Relaxed structures: HfZr3O8

In HfZr3O8, every O atom was replaced by S or Se. Each began in the structure of HfZr3O8, and the atoms and the lattice relaxed within its symmetry.

HfZr3Se8 (C2/c), relaxed in PBEsol (Quantum ESPRESSO):
{"group": "C2/c", "cell": {"a": 8.041, "b": 26.498, "c": 6.57, "beta": 127.59}, "sites": [["Hf", "4e", 0, 0.4141, 0.75], ["Se", "8f", 0.1358, 0.234, 0.6204], ["Se", "8f", 0.2122, 0.3919, 0.245], ["Se", "8f", 0.2198, 0.0181, 0.1015], ["Se", "8f", 0.2309, 0.1421, 0.2593], ["Zr", "4e", 0, 0.0585, 0.25], ["Zr", "4e", 0, 0.1617, 0.75], ["Zr", "4e", 0, 0.3057, 0.25]]}
